Relaxed structures: Pt7NiGe2Si6

A uniaxial stress strained Pt7NiGe2Si6 along [100]. Positive strain is tensile. Indices refer to the conventional cell of the ordered crystal (Pm). The atoms and the rest of the lattice relaxed, so that the only stress is the imposed one.

Pt7NiGe2Si6 (Pm), -1.6% uniaxial strain along [100], relaxed in LDA (VASP):
{"group": "Pm", "cell": {"a": 7.971, "b": 3.618, "c": 8.125, "beta": 93.59}, "sites": [["Ge", "1a", 0.803, 0, 0.3842], ["Ge", "1a", 0.8884, 0, 0.7949], ["Ni", "1a", 0.1023, 0, 0.4006], ["Pt", "1a", 0.3954, 0, 0.5941], ["Pt", "1a", 0.5936, 0, 0.9024], ["Pt", "1a", 0.9091, 0, 0.1021], ["Pt", "1b", 0.1033, 0.5, 0.9109], ["Pt", "1b", 0.4065, 0.5, 0.0995], ["Pt", "1b", 0.5866, 0.5, 0.4053], ["Pt", "1b", 0.9099, 0.5, 0.5858], ["Si", "1a", 0.2957, 0, 0.881], ["Si", "1a", 0.3691, 0, 0.2974], ["Si", "1b", 0.116, 0.5, 0.2161], ["Si", "1b", 0.2017, 0.5, 0.6086], ["Si", "1b", 0.6144, 0.5, 0.7012], ["Si", "1b", 0.7049, 0.5, 0.1156]]}

Pt7NiGe2Si6 (Pm), -0.8% uniaxial strain along [100], relaxed in LDA (VASP):
{"group": "Pm", "cell": {"a": 8.036, "b": 3.601, "c": 8.121, "beta": 93.67}, "sites": [["Ge", "1a", 0.8037, 0, 0.3842], ["Ge", "1a", 0.8878, 0, 0.7957], ["Ni", "1a", 0.1024, 0, 0.4007], ["Pt", "1a", 0.395, 0, 0.5941], ["Pt", "1a", 0.5934, 0, 0.9022], ["Pt", "1a", 0.9086, 0, 0.1022], ["Pt", "1b", 0.104, 0.5, 0.911], ["Pt", "1b", 0.4066, 0.5, 0.0994], ["Pt", "1b", 0.587, 0.5, 0.4052], ["Pt", "1b", 0.9105, 0.5, 0.5862], ["Si", "1a", 0.2967, 0, 0.881], ["Si", "1a", 0.3684, 0, 0.2978], ["Si", "1b", 0.1163, 0.5, 0.2155], ["Si", "1b", 0.2008, 0.5, 0.6085], ["Si", "1b", 0.6149, 0.5, 0.7005], ["Si", "1b", 0.7038, 0.5, 0.1157]]}

Pt7NiGe2Si6 (Pm), +0.8% uniaxial strain along [100], relaxed in LDA (VASP):
{"group": "Pm", "cell": {"a": 8.109, "b": 3.569, "c": 8.166, "beta": 93.79}, "sites": [["Ge", "1a", 0.3841, 0, 0.8047], ["Ge", "1a", 0.7972, 0, 0.8868], ["Ni", "1a", 0.4008, 0, 0.1024], ["Pt", "1a", 0.1025, 0, 0.9078], ["Pt", "1a", 0.5942, 0, 0.3944], ["Pt", "1a", 0.9017, 0, 0.5931], ["Pt", "1b", 0.0993, 0.5, 0.4069], ["Pt", "1b", 0.4049, 0.5, 0.5876], ["Pt", "1b", 0.5867, 0.5, 0.9119], ["Pt", "1b", 0.911, 0.5, 0.1055], ["Si", "1a", 0.2984, 0, 0.3666], ["Si", "1a", 0.8811, 0, 0.2988], ["Si", "1b", 0.1163, 0.5, 0.7018], ["Si", "1b", 0.2144, 0.5, 0.1168], ["Si", "1b", 0.6082, 0.5, 0.1992], ["Si", "1b", 0.6993, 0.5, 0.6158]]}

Pt7NiGe2Si6 (Pm), +1.6% uniaxial strain along [100], relaxed in LDA (VASP):
{"group": "Pm", "cell": {"a": 8.107, "b": 3.552, "c": 8.23, "beta": 93.79}, "sites": [["Ge", "1a", 0.3842, 0, 0.8051], ["Ge", "1a", 0.798, 0, 0.8862], ["Ni", "1a", 0.4009, 0, 0.1025], ["Pt", "1a", 0.1027, 0, 0.9075], ["Pt", "1a", 0.5941, 0, 0.3941], ["Pt", "1a", 0.9014, 0, 0.5929], ["Pt", "1b", 0.0992, 0.5, 0.407], ["Pt", "1b", 0.4047, 0.5, 0.5878], ["Pt", "1b", 0.5872, 0.5, 0.9128], ["Pt", "1b", 0.9111, 0.5, 0.1062], ["Si", "1a", 0.2986, 0, 0.3659], ["Si", "1a", 0.881, 0, 0.2996], ["Si", "1b", 0.1161, 0.5, 0.7007], ["Si", "1b", 0.214, 0.5, 0.1167], ["Si", "1b", 0.6083, 0.5, 0.1987], ["Si", "1b", 0.6986, 0.5, 0.6163]]}

Pt7NiGe2Si6 (Pm), +1.6% uniaxial strain along [100], other dimensions held, relaxed in LDA (VASP):
{"group": "Pm", "cell": {"a": 8.116, "b": 3.585, "c": 8.23, "beta": 93.79}, "sites": [["Ge", "1a", 0.3852, 0, 0.805], ["Ge", "1a", 0.7977, 0, 0.8871], ["Ni", "1a", 0.3996, 0, 0.1024], ["Pt", "1a", 0.1026, 0, 0.9066], ["Pt", "1a", 0.5936, 0, 0.3931], ["Pt", "1a", 0.9008, 0, 0.5925], ["Pt", "1b", 0.0998, 0.5, 0.4076], ["Pt", "1b", 0.4056, 0.5, 0.5885], ["Pt", "1b", 0.5876, 0.5, 0.9129], ["Pt", "1b", 0.9114, 0.5, 0.1066], ["Si", "1a", 0.2981, 0, 0.367], ["Si", "1a", 0.8817, 0, 0.2991], ["Si", "1b", 0.1158, 0.5, 0.7012], ["Si", "1b", 0.2137, 0.5, 0.1161], ["Si", "1b", 0.6075, 0.5, 0.199], ["Si", "1b", 0.6994, 0.5, 0.6152]]}
